Relaxed structures: Ta2NbN3

Films of Ta2NbN3 with (10-10) faces were cut to different thicknesses. Each has the bulk's composition, and bare surfaces. Indices refer to the conventional cell of the ordered crystal (P-62m). The in-plane lattice was held at the bulk's, and all atoms relaxed.

The (10-10) surface of Ta2NbN3 (P-62m), 4.5 Å film, relaxed in PBEsol (VASP):
6
Lattice="5.1837 0 0 0 2.8948 0 0 0 16.5441" pbc="T T F"
N 3.71 0 6.559
Ta 5.035 1.447 6.895
N 0.604 0 8.272
Nb 2.641 0 8.272
Ta 5.035 1.447 9.649
N 3.71 0 9.985

The (10-10) surface of Ta2NbN3 (P-62m), 9.0 Å film, relaxed in PBEsol (VASP):
12
Lattice="5.1837 0 0 0 2.8948 0 0 0 21.0331" pbc="T T F"
N 3.772 0 6.484
Ta 5.015 1.447 6.931
Nb 2.6 0 8.177
N 0.577 0 8.332
Ta 5.183 1.447 9.808
N 3.588 0 9.988
N 0.996 0 11.045
Ta 2.591 1.447 11.225
N 3.169 0 12.701
Nb 0.008 0 12.856
Ta 2.423 1.447 14.102
N 1.18 0 14.55

The (10-10) surface of Ta2NbN3 (P-62m), 13.5 Å film, relaxed in PBEsol (VASP):
18
Lattice="5.1837 0 0 0 2.8948 0 0 0 25.5221" pbc="T T F"
N 3.753 0 6.49
Ta 5.005 1.447 6.923
Nb 2.601 0 8.192
N 0.573 0 8.317
Ta 0.008 1.447 9.791
N 3.594 0 10.011
N 1.031 0 11.004
Ta 2.597 1.447 11.258
Nb 0.003 0 12.761
N 3.144 0 12.761
Ta 2.597 1.447 14.264
N 1.031 0 14.518
N 3.594 0 15.511
Ta 0.008 1.447 15.732
N 0.573 0 17.205
Nb 2.601 0 17.33
Ta 5.005 1.447 18.599
N 3.753 0 19.032

The (10-10) surface of Ta2NbN3 (P-62m), 18.0 Å film, relaxed in PBEsol (VASP):
24
Lattice="5.1837 0 0 0 2.8948 0 0 0 30.0111" pbc="T T F"
N 3.746 0 6.493
Ta 5.002 1.447 6.923
Nb 2.595 0 8.189
N 0.568 0 8.318
Ta 0.004 1.447 9.791
N 3.592 0 10.009
N 1.028 0 11.009
Ta 2.594 1.447 11.249
Nb 0.007 0 12.771
N 3.146 0 12.754
Ta 2.602 1.447 14.246
N 1.034 0 14.54
N 3.626 0 15.471
Ta 0.01 1.447 15.765
Nb 2.599 0 17.24
N 0.554 0 17.258
Ta 0.003 1.447 18.763
N 3.62 0 19.002
N 1 0 20.002
Ta 2.596 1.447 20.22
N 3.16 0 21.693
Nb 0.003 0 21.822
Ta 2.411 1.447 23.088
N 1.154 0 23.518
